Relaxed structures from a DFT study of interstitial Cr in ZrO2 (P21/c)

They can include metastable forms and reference structures, such as a clean host or a free molecule. Learned potentials proposed many of the starting structures, and made any amorphous part.

A periodic cell (CrO48Zr24, charge -2), relaxed in HSE06:
73
Lattice="6.0144 -5.2253 -5.2696 6.0144 5.2253 -5.2696 3.4302 0 10.5104" pbc="T T T"
O 8.478 0.779 -7.065
Zr 10.282 -0.189 -6.795
Zr 7.371 2.372 -6.364
Zr 7.362 -2.816 -6.322
O 9.105 -1.739 -6.104
O 10.973 1.265 -5.389
O 6.237 -1.231 -5.194
O 11.467 -1.21 -5.176
O 6.212 3.943 -5.171
O 8.069 1.801 -4.47
O 7.929 -3.234 -4.289
Zr 9.846 -2.291 -4.172
Zr 6.936 0.256 -3.757
Zr 12.082 0.26 -3.752
O 8.699 -0.719 -3.471
O 5.368 1.347 -2.758
O 10.559 1.369 -2.753
O 5.268 -3.855 -2.724
O 5.901 -1.374 -2.607
O 11 -1.352 -2.501
O 5.779 3.859 -2.507
O 7.64 -4.434 -1.789
O 7.671 0.877 -1.812
O 12.86 0.891 -1.826
Zr 9.408 -0.189 -1.559
Zr 4.322 -0.274 -1.515
Zr 14.561 -0.229 -1.54
O 2.512 0.78 -1.548
Zr 6.528 -2.842 -1.16
Zr 6.484 2.396 -1.087
O 3.168 -1.953 -0.992
O 8.318 -1.794 -0.883
O 8.233 3.462 -0.802
O 4.907 1.343 -0.134
O 10.075 1.27 -0.132
O 5.666 -1.365 0.003
O 10.563 -1.262 0.121
Cr 3.292 0.528 0.74
O 7.304 -3.523 0.791
O 7.23 1.737 0.806
O 12.386 1.752 0.814
Zr 3.879 -2.261 0.968
Zr 8.989 -2.398 1.083
Zr 8.937 2.817 1.094
Zr 5.967 0.169 1.489
Zr 11.225 0.211 1.519
Zr 0.841 0.207 1.55
O 7.791 -0.919 1.81
O 12.959 -0.852 1.776
O 7.795 4.343 1.834
O 2.522 -0.947 1.872
O 9.695 -3.898 2.513
O 4.374 1.305 2.47
O 9.631 1.336 2.489
O 10.111 -1.364 2.731
O 10.12 3.872 2.741
O 4.973 -1.344 2.775
O 6.77 0.882 3.432
Zr 3.378 -0.237 3.719
Zr 8.518 -0.224 3.687
Zr 5.626 -2.837 4.153
Zr 5.623 2.385 4.167
O 7.343 -1.727 4.445
O 7.332 3.475 4.45
O 9.173 -3.947 5.113
O 4.08 1.248 5.148
O 9.174 1.27 5.116
O 4.526 -1.267 5.399
O 6.355 1.748 6.135
Zr 8.129 -2.377 6.343
Zr 8.108 2.821 6.357
Zr 5.195 0.173 6.808
O 6.931 -0.851 7.055

A periodic cell (CrO48Zr24, charge -1, net moment 3 μB), relaxed in HSE06:
73
Lattice="6.0144 -5.2253 -5.2696 6.0144 5.2253 -5.2696 3.4302 0 10.5104" pbc="T T T"
O 8.495 0.844 -7.065
Zr 10.224 -0.231 -6.746
Zr 7.332 2.367 -6.375
Zr 7.295 -2.9 -6.305
O 9.076 -1.752 -6.048
O 10.94 1.269 -5.346
O 6.246 -1.265 -5.186
O 11.433 -1.244 -5.132
O 6.156 3.856 -5.108
O 8.14 1.741 -4.482
O 8.11 -3.484 -4.411
Zr 9.873 -2.367 -4.181
Zr 9.888 2.822 -4.201
Zr 6.975 0.207 -3.801
Zr 6.723 -5.016 -3.673
Zr 12.121 0.227 -3.713
O 8.703 -0.853 -3.47
O 5.447 1.354 -2.817
O 10.537 1.356 -2.754
O 5.223 -3.839 -2.655
O 5.962 -1.388 -2.597
O 10.988 -1.349 -2.521
O 5.756 3.872 -2.471
O 7.702 0.876 -1.85
O 7.649 -4.36 -1.831
O 2.687 0.927 -1.843
O 12.861 0.9 -1.834
Zr 4.439 -0.184 -1.665
Zr 9.411 -0.224 -1.543
Zr 14.637 -0.205 -1.513
Zr 6.488 -2.832 -1.1
Zr 6.545 2.404 -1.121
O 3.077 -1.741 -0.842
O 8.25 -1.745 -0.83
O 8.243 3.516 -0.834
O 5.028 1.321 -0.152
O 10.07 1.264 -0.151
Cr 2.553 0.021 -0.059
O 5.495 -1.296 0.079
O 10.556 -1.268 0.103
O 7.283 -3.516 0.795
O 7.3 1.731 0.781
O 12.342 1.765 0.811
Zr 8.991 -2.394 1.082
Zr 8.992 2.841 1.088
Zr 6.069 0.223 1.493
Zr 11.211 0.215 1.511
O 2.567 -0.872 1.743
O 7.771 -0.9 1.794
O 12.926 -0.877 1.822
O 7.823 4.332 1.84
O 9.671 -3.918 2.501
O 4.482 1.341 2.477
O 9.642 1.346 2.481
O 10.075 -1.365 2.701
O 4.926 -1.325 2.709
O 10.173 3.868 2.73
O 6.819 0.892 3.384
Zr 3.378 -0.184 3.703
Zr 8.54 -0.245 3.693
Zr 5.653 2.392 4.134
Zr 5.641 -2.837 4.154
O 7.324 -1.701 4.438
O 7.332 3.499 4.448
O 9.222 1.234 5.094
O 4.062 1.265 5.115
O 8.984 -3.908 5.209
O 4.534 -1.252 5.364
O 6.378 1.704 6.03
Zr 8.12 -2.397 6.351
Zr 8.065 2.821 6.354
Zr 5.219 0.199 6.776
O 6.958 -0.856 7.05

A periodic cell (CrO48Zr24, charge +6), relaxed in DD-RSH-CAM:
73
Lattice="6.0144 -5.2253 -5.2696 6.0144 5.2253 -5.2696 3.4302 0 10.5104" pbc="T T T"
O 8.526 0.956 -7.067
Zr 10.151 -0.238 -6.742
O 9.033 -1.79 -5.985
O 10.978 1.236 -5.35
O 6.265 -1.242 -5.212
O 11.397 -1.349 -5.142
O 6.229 3.997 -5.125
O 8.108 -3.689 -4.485
O 8.213 1.842 -4.521
Zr 10.016 2.694 -4.183
Zr 9.946 -2.258 -4.05
Zr 7.085 0.281 -3.832
Zr 12.168 0.199 -3.72
Zr 6.574 -5.051 -3.594
O 8.716 -0.854 -3.46
O 5.246 -3.876 -2.686
O 6.025 -1.454 -2.691
O 5.406 1.31 -2.723
O 10.584 1.344 -2.749
O 11.007 -1.304 -2.488
O 5.762 3.881 -2.491
O 7.697 -4.404 -1.949
Zr 4.657 -0.364 -1.873
O 7.719 0.889 -1.916
O 12.911 0.929 -1.891
Zr 9.427 -0.204 -1.495
Zr 14.555 -0.216 -1.544
O 2.469 0.769 -1.496
Zr 6.681 2.482 -1.173
Zr 6.606 -2.892 -1.075
O 8.288 3.517 -0.933
O 8.277 -1.75 -0.815
O 3.043 -1.305 -0.675
O 10.07 1.283 -0.131
O 5.496 -1.365 0.003
O 4.462 0.904 0.027
O 10.561 -1.267 0.128
Cr 2.941 0.286 0.07
O 7.355 -3.583 0.732
O 7.094 1.704 0.67
O 12.411 1.695 0.722
Zr 9.012 -2.399 1.079
Zr 8.972 2.8 1.088
O 2.714 -0.656 1.5
Zr 11.22 0.238 1.506
Zr 6.157 0.135 1.613
O 7.805 4.271 1.845
O 7.784 -0.931 1.861
O 12.91 -0.892 1.881
O 9.775 -3.871 2.508
O 4.519 1.392 2.526
O 9.628 1.374 2.494
O 4.872 -1.319 2.696
O 10.086 -1.294 2.718
O 10.13 3.894 2.744
O 6.836 0.907 3.408
Zr 8.535 -0.177 3.732
Zr 3.463 -0.103 3.75
Zr 5.643 -2.843 4.148
Zr 10.671 -2.648 4.097
Zr 10.713 2.417 4.127
Zr 5.658 2.428 4.18
O 7.317 -1.672 4.473
O 7.356 3.504 4.507
O 4.114 1.26 5.14
O 9.28 1.308 5.133
O 9.222 -3.907 5.16
O 4.495 -1.266 5.39
O 6.404 1.661 6.132
Zr 8.088 -2.445 6.238
Zr 8.039 2.82 6.352
Zr 5.158 0.144 6.747
O 6.932 -0.953 7.16

A periodic cell (CrO48Zr24, charge +5, net moment 1 μB), relaxed in DD-RSH-CAM:
73
Lattice="6.0144 -5.2253 -5.2696 6.0144 5.2253 -5.2696 3.4302 0 10.5104" pbc="T T T"
O 8.529 0.934 -7.07
Zr 10.165 -0.244 -6.749
Zr 7.342 2.433 -6.384
O 9.035 -1.795 -6.031
O 10.99 1.23 -5.351
O 11.386 -1.357 -5.156
O 6.254 -1.23 -5.205
O 6.267 4.034 -5.141
O 8.21 1.824 -4.505
O 8.125 -3.59 -4.436
Zr 10.011 2.707 -4.214
Zr 9.909 -2.305 -4.078
Zr 7.065 0.28 -3.813
Zr 12.151 0.183 -3.723
Zr 6.575 -5.003 -3.595
O 8.716 -0.847 -3.477
O 10.587 1.334 -2.757
O 5.242 -3.852 -2.678
O 6.023 -1.447 -2.663
O 5.404 1.322 -2.718
O 11.003 -1.323 -2.495
O 5.774 3.893 -2.504
O 7.684 -4.42 -1.917
O 7.715 0.882 -1.899
O 12.902 0.912 -1.878
Zr 4.656 -0.37 -1.806
Zr 14.569 -0.216 -1.552
Zr 9.432 -0.207 -1.513
O 2.388 0.68 -1.487
Zr 6.657 2.48 -1.166
Zr 6.614 -2.885 -1.062
O 8.281 3.506 -0.924
O 8.295 -1.765 -0.82
O 3.162 -1.486 -0.736
O 10.073 1.281 -0.141
O 5.552 -1.352 0.036
O 4.445 0.932 0.013
O 10.568 -1.265 0.129
Cr 2.855 0.227 0.071
O 7.102 1.713 0.681
O 12.398 1.726 0.736
O 7.352 -3.575 0.757
Zr 9.011 -2.386 1.092
Zr 8.978 2.799 1.085
O 2.648 -0.701 1.493
Zr 11.224 0.235 1.503
Zr 6.122 0.153 1.592
O 7.808 4.275 1.84
O 7.785 -0.907 1.85
O 12.934 -0.871 1.857
O 9.765 -3.862 2.514
O 4.511 1.377 2.546
O 9.641 1.372 2.484
O 4.858 -1.326 2.688
O 10.09 -1.295 2.727
O 10.137 3.889 2.728
O 6.835 0.912 3.409
Zr 8.54 -0.158 3.721
Zr 3.458 -0.112 3.752
Zr 5.639 -2.845 4.137
Zr 10.671 -2.661 4.131
Zr 5.657 2.428 4.18
O 7.319 -1.674 4.454
O 7.374 3.502 4.499
O 4.114 1.254 5.15
O 9.294 1.329 5.131
O 9.201 -3.895 5.172
O 4.5 -1.259 5.382
O 6.402 1.689 6.14
Zr 8.072 -2.408 6.25
Zr 8.061 2.821 6.345
Zr 5.167 0.152 6.754
O 6.956 -0.89 7.137

A periodic cell (CrO48Zr24, charge +4, net moment 2 μB), relaxed in DD-RSH-CAM:
73
Lattice="6.0144 -5.2253 -5.2696 6.0144 5.2253 -5.2696 3.4302 0 10.5104" pbc="T T T"
O 8.536 0.934 -7.083
Zr 10.175 -0.237 -6.75
Zr 7.358 2.429 -6.377
O 9.036 -1.756 -6.029
O 10.979 1.232 -5.354
O 6.258 -1.237 -5.203
O 11.389 -1.352 -5.148
O 6.279 4.028 -5.133
O 8.201 1.793 -4.5
O 8.112 -3.562 -4.444
Zr 9.98 2.734 -4.199
Zr 9.89 -2.319 -4.094
Zr 7.046 0.264 -3.811
Zr 12.138 0.19 -3.725
Zr 6.63 -5.006 -3.584
O 8.705 -0.853 -3.463
O 10.573 1.335 -2.755
O 5.263 -3.855 -2.685
O 5.406 1.325 -2.74
O 5.985 -1.428 -2.648
O 10.995 -1.332 -2.499
O 5.784 3.896 -2.498
O 7.674 -4.41 -1.87
O 7.704 0.875 -1.882
O 12.887 0.898 -1.872
Zr 4.584 -0.338 -1.801
O 2.463 0.742 -1.582
Zr 9.428 -0.211 -1.516
Zr 14.564 -0.214 -1.548
Zr 6.635 2.459 -1.152
Zr 6.587 -2.87 -1.061
O 8.267 3.494 -0.914
O 8.282 -1.759 -0.817
O 3.144 -1.526 -0.745
O 10.077 1.278 -0.14
O 4.522 0.977 -0.001
O 5.53 -1.347 0.052
O 10.563 -1.265 0.122
Cr 2.881 0.224 0.074
O 7.125 1.722 0.7
O 12.405 1.722 0.738
O 7.326 -3.553 0.773
Zr 9.001 -2.386 1.091
Zr 8.977 2.806 1.084
Zr 11.227 0.233 1.501
O 2.668 -0.736 1.568
Zr 6.108 0.161 1.575
O 7.792 -0.892 1.834
O 12.94 -0.874 1.848
O 7.807 4.288 1.834
O 9.738 -3.866 2.511
O 4.511 1.369 2.548
O 9.65 1.371 2.48
O 4.89 -1.331 2.708
O 10.1 -1.305 2.724
O 10.131 3.891 2.737
O 6.835 0.908 3.408
Zr 8.544 -0.172 3.711
Zr 3.444 -0.132 3.741
Zr 5.645 -2.844 4.14
Zr 10.698 -2.702 4.127
Zr 5.654 2.415 4.178
O 7.336 -1.692 4.44
O 7.378 3.498 4.492
O 4.108 1.256 5.147
O 9.289 1.321 5.118
O 9.202 -3.91 5.163
O 4.498 -1.262 5.387
O 6.405 1.699 6.123
Zr 8.091 -2.412 6.253
Zr 8.073 2.827 6.34
Zr 5.177 0.17 6.773
O 6.954 -0.898 7.094

A periodic cell (CrO48Zr24, charge +3, net moment 3 μB), relaxed in DD-RSH-CAM:
73
Lattice="6.0144 -5.2253 -5.2696 6.0144 5.2253 -5.2696 3.4302 0 10.5104" pbc="T T T"
O 8.541 0.917 -7.094
Zr 10.185 -0.241 -6.745
Zr 7.367 2.414 -6.395
O 9.025 -1.735 -6.023
O 10.972 1.223 -5.347
O 6.256 -1.227 -5.199
O 6.434 4.101 -5.159
O 11.377 -1.363 -5.146
O 8.067 -3.56 -4.454
O 8.204 1.761 -4.507
Zr 9.951 2.748 -4.162
Zr 9.859 -2.379 -4.12
Zr 7.046 0.248 -3.808
Zr 12.12 0.18 -3.727
Zr 6.681 -4.981 -3.539
O 8.694 -0.885 -3.448
O 5.428 1.339 -2.763
O 10.561 1.327 -2.751
O 5.273 -3.841 -2.676
O 5.958 -1.398 -2.623
O 10.993 -1.349 -2.501
O 5.787 3.896 -2.495
O 7.707 0.876 -1.875
O 12.874 0.886 -1.866
O 7.677 -4.38 -1.825
Zr 4.543 -0.272 -1.789
O 2.52 0.823 -1.723
Zr 14.583 -0.189 -1.562
Zr 9.428 -0.223 -1.522
Zr 6.603 2.435 -1.128
Zr 6.552 -2.85 -1.044
O 8.241 3.489 -0.88
O 8.261 -1.745 -0.801
O 3.136 -1.6 -0.78
O 10.085 1.272 -0.14
Cr 2.738 0.088 0.026
O 4.549 0.998 -0.028
O 5.496 -1.348 0.075
O 10.566 -1.264 0.116
O 7.144 1.717 0.716
O 7.305 -3.538 0.793
O 12.41 1.73 0.752
Zr 8.989 -2.381 1.09
Zr 8.978 2.815 1.08
Zr 11.231 0.231 1.498
Zr 6.07 0.171 1.551
O 2.69 -0.785 1.718
O 7.786 -0.882 1.828
O 12.948 -0.876 1.842
O 7.801 4.295 1.832
O 9.705 -3.869 2.504
O 4.512 1.354 2.547
O 9.658 1.365 2.472
O 4.937 -1.347 2.734
O 10.1 -1.315 2.721
O 10.131 3.889 2.721
O 6.841 0.921 3.4
Zr 3.44 -0.168 3.733
Zr 8.541 -0.177 3.7
Zr 5.653 -2.845 4.149
Zr 10.718 -2.737 4.121
Zr 5.665 2.411 4.171
O 7.343 -1.693 4.439
O 7.433 3.511 4.496
O 9.178 -3.896 5.15
O 4.125 1.269 5.144
O 9.287 1.341 5.111
O 4.498 -1.264 5.384
O 6.43 1.722 6.098
Zr 8.106 -2.397 6.266
Zr 8.087 2.833 6.336
Zr 5.194 0.197 6.783
O 6.96 -0.879 7.067

A periodic cell (CrO48Zr24, charge +2, net moment 4 μB), relaxed in DD-RSH-CAM:
73
Lattice="6.0144 -5.2253 -5.2696 6.0144 5.2253 -5.2696 3.4302 0 10.5104" pbc="T T T"
O 8.531 0.908 -7.108
Zr 10.191 -0.23 -6.753
Zr 7.302 -2.761 -6.383
Zr 7.352 2.394 -6.394
O 9.029 -1.72 -6.031
O 10.95 1.26 -5.364
O 6.246 -1.258 -5.193
O 11.38 -1.29 -5.131
O 6.216 3.976 -5.11
O 8.172 1.742 -4.51
O 8.077 -3.507 -4.432
Zr 9.913 2.759 -4.175
Zr 9.857 -2.364 -4.14
Zr 7.014 0.234 -3.813
Zr 12.11 0.197 -3.733
Zr 6.678 -5.022 -3.577
O 8.684 -0.871 -3.448
O 5.414 1.325 -2.819
O 10.544 1.325 -2.763
O 5.269 -3.857 -2.699
O 5.928 -1.393 -2.608
O 10.966 -1.356 -2.506
O 5.766 3.883 -2.474
O 7.683 0.879 -1.87
O 12.86 0.893 -1.864
O 7.643 -4.38 -1.827
Zr 4.516 -0.241 -1.751
O 2.576 0.867 -1.752
Zr 9.405 -0.22 -1.528
Zr 14.543 -0.225 -1.543
Zr 6.532 -2.848 -1.069
Zr 6.529 2.389 -1.096
O 3.096 -1.655 -0.801
O 8.23 -1.739 -0.808
O 8.219 3.5 -0.836
O 4.911 1.217 -0.164
O 10.09 1.271 -0.154
Cr 2.693 0.071 0.041
O 5.431 -1.299 0.066
O 10.534 -1.271 0.115
O 12.41 1.718 0.747
O 7.275 -3.521 0.788
O 7.249 1.722 0.757
Zr 8.979 -2.39 1.087
Zr 8.977 2.829 1.077
Zr 6.082 0.21 1.508
Zr 11.22 0.224 1.491
O 7.776 -0.891 1.813
O 12.926 -0.895 1.839
O 2.608 -0.839 1.757
O 7.795 4.313 1.84
O 9.703 -3.874 2.504
O 4.489 1.331 2.482
O 9.661 1.357 2.464
O 4.914 -1.352 2.72
O 10.091 -1.326 2.725
O 10.121 3.897 2.757
O 6.819 0.904 3.386
Zr 3.392 -0.206 3.725
Zr 8.527 -0.195 3.691
Zr 5.638 -2.839 4.14
Zr 5.628 2.384 4.151
O 7.341 -1.709 4.436
O 7.337 3.502 4.47
O 4.074 1.258 5.123
O 9.261 1.286 5.085
O 9.201 -3.942 5.151
O 4.517 -1.263 5.384
O 6.393 1.696 6.055
Zr 8.098 -2.401 6.279
Zr 8.07 2.829 6.327
Zr 5.196 0.201 6.786
O 6.957 -0.886 7.067

A periodic cell (CrO48Zr24, charge +1, net moment 3 μB), relaxed in DD-RSH-CAM:
73
Lattice="6.0144 -5.2253 -5.2696 6.0144 5.2253 -5.2696 3.4302 0 10.5104" pbc="T T T"
O 8.526 0.887 -7.11
Zr 10.216 -0.22 -6.772
Zr 7.309 -2.765 -6.375
Zr 7.341 2.374 -6.387
O 9.047 -1.717 -6.051
O 10.949 1.271 -5.373
O 6.251 -1.271 -5.179
O 11.393 -1.26 -5.139
O 6.199 3.935 -5.127
O 8.111 -3.485 -4.452
O 8.155 1.724 -4.499
Zr 9.862 -2.373 -4.163
Zr 9.898 2.765 -4.177
Zr 6.99 0.22 -3.785
Zr 12.11 0.207 -3.74
Zr 6.749 -5.028 -3.604
O 8.681 -0.874 -3.446
O 5.412 1.339 -2.805
O 10.545 1.328 -2.768
O 5.267 -3.844 -2.705
O 5.919 -1.383 -2.58
O 10.97 -1.356 -2.511
O 5.768 3.876 -2.479
O 7.696 0.887 -1.863
O 12.86 0.893 -1.861
O 7.661 -4.359 -1.824
O 2.552 0.871 -1.772
Zr 4.443 -0.206 -1.689
Zr 9.406 -0.224 -1.536
Zr 14.55 -0.226 -1.539
Zr 6.51 -2.834 -1.091
Zr 6.529 2.396 -1.104
O 3.069 -1.719 -0.813
O 8.223 -1.73 -0.806
O 8.226 3.512 -0.825
O 4.966 1.288 -0.151
O 10.097 1.271 -0.155
Cr 2.606 0.014 0.003
O 5.414 -1.283 0.09
O 10.531 -1.272 0.114
O 7.269 -3.512 0.786
O 7.277 1.719 0.764
O 12.412 1.72 0.757
Zr 8.972 -2.392 1.084
Zr 8.981 2.832 1.079
Zr 6.079 0.22 1.504
Zr 11.223 0.224 1.493
O 2.628 -0.867 1.768
O 7.774 -0.894 1.816
O 12.926 -0.894 1.827
O 7.795 4.319 1.838
O 9.692 -3.876 2.494
O 4.498 1.331 2.482
O 9.659 1.352 2.466
O 4.932 -1.351 2.733
O 10.088 -1.33 2.729
O 10.118 3.891 2.753
O 6.822 0.903 3.39
Zr 3.397 -0.208 3.723
Zr 8.523 -0.209 3.699
Zr 5.647 -2.838 4.144
Zr 5.63 2.387 4.149
O 7.346 -1.713 4.442
O 7.328 3.505 4.465
O 9.203 -3.943 5.132
O 4.074 1.26 5.119
O 9.244 1.26 5.094
O 4.524 -1.262 5.383
O 6.39 1.7 6.051
Zr 8.112 -2.4 6.315
Zr 8.08 2.829 6.335
Zr 5.201 0.203 6.778
O 6.952 -0.88 7.061

A periodic cell (CrO48Zr24, net moment 2 μB), relaxed in DD-RSH-CAM:
73
Lattice="6.0144 -5.2253 -5.2696 6.0144 5.2253 -5.2696 3.4302 0 10.5104" pbc="T T T"
O 8.521 0.883 -7.107
Zr 10.225 -0.212 -6.762
Zr 7.316 -2.774 -6.376
Zr 7.337 2.368 -6.377
O 9.049 -1.718 -6.058
O 10.962 1.258 -5.374
O 6.253 -1.268 -5.195
O 11.394 -1.255 -5.132
O 6.184 3.936 -5.128
O 8.116 -3.483 -4.455
O 8.134 1.741 -4.509
Zr 9.862 -2.364 -4.164
Zr 6.989 0.235 -3.792
Zr 12.098 0.228 -3.741
Zr 6.755 -5.044 -3.582
O 8.692 -0.853 -3.463
O 5.414 1.342 -2.805
O 5.255 -3.841 -2.702
O 10.566 1.345 -2.749
O 5.928 -1.391 -2.614
O 10.972 -1.357 -2.508
O 5.746 3.868 -2.464
O 7.699 0.88 -1.868
O 12.873 0.904 -1.857
O 7.664 -4.367 -1.813
O 2.561 0.86 -1.753
Zr 4.46 -0.216 -1.659
Zr 9.413 -0.217 -1.544
Zr 14.546 -0.228 -1.536
Zr 6.506 -2.829 -1.106
Zr 6.533 2.387 -1.102
O 8.267 -1.754 -0.833
O 3.07 -1.722 -0.833
O 8.22 3.513 -0.801
O 4.973 1.327 -0.159
O 10.091 1.271 -0.149
O 5.571 -1.305 0.016
Cr 2.624 0.001 0.042
O 10.544 -1.267 0.117
O 7.283 -3.52 0.784
O 7.27 1.71 0.764
O 12.41 1.719 0.756
Zr 3.898 -2.38 1.051
Zr 8.969 -2.387 1.076
Zr 8.959 2.826 1.088
Zr 6.018 0.192 1.488
Zr 11.224 0.225 1.495
O 2.539 -0.892 1.826
O 7.768 -0.907 1.817
O 12.922 -0.892 1.825
O 7.787 4.318 1.848
O 9.7 -3.879 2.491
O 4.469 1.338 2.485
O 9.654 1.348 2.47
O 4.952 -1.326 2.734
O 10.088 -1.333 2.723
O 10.117 3.892 2.761
O 6.811 0.906 3.384
Zr 3.379 -0.214 3.721
Zr 8.509 -0.212 3.684
Zr 5.634 -2.838 4.14
Zr 5.625 2.38 4.145
O 7.338 -1.707 4.449
O 7.322 3.502 4.469
O 9.205 -3.938 5.123
O 4.083 1.248 5.12
O 9.224 1.259 5.091
O 4.516 -1.269 5.393
O 6.384 1.7 6.06
Zr 8.119 -2.395 6.314
Zr 8.073 2.827 6.341
Zr 5.205 0.189 6.786
O 6.953 -0.882 7.07

A periodic cell (CrO48Zr24, charge -1, net moment 1 μB), relaxed in DD-RSH-CAM:
73
Lattice="6.0144 -5.2253 -5.2696 6.0144 5.2253 -5.2696 3.4302 0 10.5104" pbc="T T T"
O 8.511 0.885 -7.1
Zr 10.231 -0.206 -6.766
Zr 7.327 -2.809 -6.366
Zr 7.351 2.383 -6.354
O 9.053 -1.709 -6.063
O 10.961 1.257 -5.369
O 6.253 -1.268 -5.213
O 11.407 -1.251 -5.134
O 6.13 3.906 -5.13
O 8.13 1.754 -4.492
O 8.125 -3.441 -4.438
Zr 9.87 -2.351 -4.162
Zr 6.979 0.23 -3.802
Zr 12.105 0.231 -3.738
Zr 6.745 -5.038 -3.631
O 8.717 -0.819 -3.472
O 5.443 1.369 -2.822
O 5.216 -3.845 -2.696
O 6.003 -1.419 -2.66
O 10.576 1.346 -2.742
O 10.976 -1.359 -2.507
O 5.734 3.865 -2.464
O 7.689 0.869 -1.853
O 12.876 0.903 -1.858
O 7.655 -4.357 -1.818
O 2.588 0.87 -1.756
Zr 4.473 -0.23 -1.727
Zr 9.406 -0.218 -1.544
Zr 14.559 -0.233 -1.53
Zr 6.489 -2.823 -1.122
Zr 6.514 2.382 -1.104
O 8.271 -1.757 -0.834
O 3.058 -1.699 -0.791
O 8.207 3.506 -0.803
O 10.079 1.27 -0.151
O 4.947 1.324 -0.146
O 5.591 -1.311 0.024
O 10.541 -1.266 0.118
Cr 2.74 0.055 0.081
O 7.288 -3.529 0.786
O 7.26 1.711 0.765
O 12.396 1.717 0.756
Zr 3.912 -2.369 1.057
Zr 8.97 -2.391 1.076
Zr 8.953 2.816 1.088
Zr 6.004 0.181 1.488
Zr 11.217 0.226 1.5
O 2.548 -0.867 1.837
O 7.77 -0.914 1.815
O 12.91 -0.889 1.824
O 7.793 4.313 1.852
O 9.694 -3.894 2.503
O 4.463 1.34 2.494
O 9.646 1.343 2.463
O 10.09 -1.352 2.718
O 4.955 -1.326 2.753
O 10.126 3.886 2.763
O 6.812 0.901 3.385
Zr 3.355 -0.208 3.722
Zr 8.519 -0.222 3.684
Zr 5.637 -2.839 4.145
Zr 5.628 2.37 4.143
O 7.333 -1.708 4.441
O 7.3 3.505 4.462
O 9.142 -3.919 5.129
O 4.079 1.247 5.128
O 9.228 1.249 5.085
O 4.502 -1.272 5.398
O 6.382 1.691 6.055
Zr 8.142 -2.417 6.309
Zr 8.064 2.83 6.349
Zr 5.203 0.181 6.793
O 6.941 -0.897 7.049

A periodic cell (CrO48Zr24, charge -2, net moment 2 μB), relaxed in DD-RSH-CAM:
73
Lattice="6.0144 -5.2253 -5.2696 6.0144 5.2253 -5.2696 3.4302 0 10.5104" pbc="T T T"
O 8.496 0.806 -7.094
Zr 10.276 -0.193 -6.793
Zr 7.372 2.367 -6.367
Zr 7.361 -2.814 -6.332
O 9.086 -1.714 -6.075
O 10.988 1.263 -5.402
O 6.221 -1.237 -5.182
O 11.445 -1.212 -5.161
O 6.201 3.946 -5.156
O 8.074 1.778 -4.49
O 7.941 -3.254 -4.317
Zr 9.837 -2.29 -4.165
Zr 6.937 0.256 -3.756
Zr 12.088 0.259 -3.756
O 8.679 -0.746 -3.442
O 5.384 1.35 -2.769
O 10.579 1.362 -2.763
O 5.28 -3.861 -2.734
O 5.884 -1.372 -2.597
O 10.981 -1.352 -2.487
O 5.769 3.867 -2.497
O 12.881 0.916 -1.854
O 7.659 -4.406 -1.817
O 7.687 0.906 -1.836
Zr 9.403 -0.193 -1.556
O 2.519 0.807 -1.584
Zr 4.316 -0.274 -1.512
Zr 14.557 -0.232 -1.539
Zr 6.527 -2.841 -1.159
Zr 6.486 2.395 -1.085
O 3.152 -1.933 -0.966
O 8.3 -1.768 -0.855
O 8.214 3.493 -0.779
O 10.091 1.272 -0.147
O 4.915 1.351 -0.142
O 5.665 -1.38 0.008
O 10.549 -1.265 0.137
Cr 3.312 0.519 0.746
O 7.319 -3.549 0.765
O 7.246 1.714 0.777
O 12.404 1.723 0.784
Zr 3.875 -2.263 0.969
Zr 8.983 -2.398 1.083
Zr 8.932 2.819 1.094
Zr 5.971 0.166 1.488
Zr 11.229 0.213 1.516
Zr 0.848 0.214 1.553
O 7.775 -0.948 1.836
O 12.94 -0.882 1.804
O 2.522 -0.94 1.882
O 7.778 4.316 1.861
O 9.708 -3.899 2.496
O 4.391 1.305 2.467
O 9.644 1.331 2.474
O 10.093 -1.36 2.743
O 4.959 -1.343 2.788
O 10.103 3.874 2.754
O 6.786 0.904 3.41
Zr 3.376 -0.234 3.724
Zr 8.511 -0.226 3.688
Zr 5.633 -2.841 4.149
Zr 5.63 2.381 4.166
O 7.327 -1.704 4.469
O 7.319 3.499 4.476
O 9.191 -3.947 5.1
O 4.097 1.251 5.134
O 9.186 1.271 5.104
O 4.51 -1.271 5.413
O 6.376 1.722 6.109
Zr 8.125 -2.376 6.344
Zr 8.104 2.825 6.36
Zr 5.2 0.173 6.805
O 6.915 -0.88 7.078
